LiFeF4 (P21/c)

The starting structure is Materials Project mp-755632.

VASP relaxed the atoms and the lattice in PBE+U, with PBE PAW potentials (Li_sv, F, Fe_pv), a 520 eV cutoff, Gaussian smearing of 0.05 eV, U = 5.3 eV on Fe d and 4×5×2 k-points along the computed cell's own vectors. r2SCAN was run once at that geometry, with no U, from the same starting spins. The spins are collinear and spin–orbit coupling is left out, so no moment has an orbital part. An atom's moment is the part within a sphere round it, so the atoms' moments needn't add up to the cell's. In a test, such moments on V to Ni lay typically 0.2 to 0.4 μB from measured ordered moments. In a test, a search of spin orders like the one below ended with antiparallel spins for three in four known antiferromagnets, and with parallel ones for seven in eight ferromagnets.

Computing times, on virtual CPUs of a shared Intel Xeon server
Method | k-points | Work | Runs | Total CPU time
PBE+U (VASP) | 4×5×2 | 1 cell of 24 atoms, relaxed | 6 | 3 h
r2SCAN (VASP) | 4×5×2 | 1 cell of 24 atoms, fixed geometry | 1 | 82 min
A total includes any relaxation, mostly from another method's geometry, and further runs for band edges, spin states, other properties or references, whose cells and meshes can differ.

The PBE+U formation energy is against the pure elements, each relaxed by the same method but with no U on Fe. It includes the fitted corrections of Wang et al. (2021) that the Materials Project uses: −0.462 eV for each F and −2.256 eV for each Fe. In a test on known compounds, such values lay typically 0.05 eV per atom from measured enthalpies, and over 0.18 in one case of ten. It doesn't show whether the crystal is stable against other compounds.

The crystal is monoclinic (P21/c). Its 24-atom cell in POSCAR format:
LiFeF4
1.0
5.7015 0 0.0037
0 4.7652 0
-1.0293 0 10.1343
Li F Fe
4 16 4
Direct
0.4103 0.986 0.1258
0.4103 0.514 0.6258
0.5897 0.486 0.3742
0.5897 0.014 0.8742
0.0863 0.7702 0.2075
0.0863 0.7298 0.7075
0.1392 0.3125 0.0457
0.1392 0.1875 0.5457
0.3421 0.6964 0.4516
0.3421 0.8036 0.9516
0.3873 0.1722 0.3003
0.3873 0.3278 0.8003
0.6127 0.6722 0.1997
0.6127 0.8278 0.6997
0.6579 0.1964 0.0484
0.6579 0.3036 0.5484
0.8608 0.8125 0.4543
0.8608 0.6875 0.9543
0.9137 0.2702 0.2925
0.9137 0.2298 0.7925
0.1397 0.9822 0.3747
0.1397 0.5178 0.8747
0.8603 0.4822 0.1253
0.8603 0.0178 0.6253

Spin moments in μB, in the same order of atoms:
PBE+U: 0.00 0.00 0.00 0.00 0.01 0.01 0.01 0.01 0.10 0.10 0.11 0.11 −0.11 −0.11 −0.10 −0.10 −0.01 −0.01 −0.01 −0.01 4.42 4.42 −4.42 −4.42
r2SCAN: 0.00 0.00 0.00 0.00 0.02 0.02 0.02 0.02 0.13 0.13 0.14 0.14 −0.14 −0.14 −0.13 −0.13 −0.02 −0.02 −0.02 −0.02 4.27 4.27 −4.27 −4.27

Net spin moment of the 24-atom cell: PBE+U gives 0.00 μB, r2SCAN gives 0.00 μB
Formation energy: PBE+U gives −2.853 eV/atom
Volume: PBE+U gives 11.47 Å³ per atom

In PBE+U the state given has antiparallel spins that cancel, and a gap at the computed k-points. Its spins started with sizes of 5 μB on Fe. The crystal was first relaxed from a start with parallel spins, and two other patterns of signs were then tried at that geometry. The lower lay 29 meV per atom of Fe below the first state, so it was relaxed in its turn and is the one given. The first had parallel spins, with a net moment of 20.00 μB for this cell. An order that wasn't tried may lie lower. The relaxation kept the symmetry of the atoms and their starting spins. Any distortions of under 0.02 Å were then averaged out.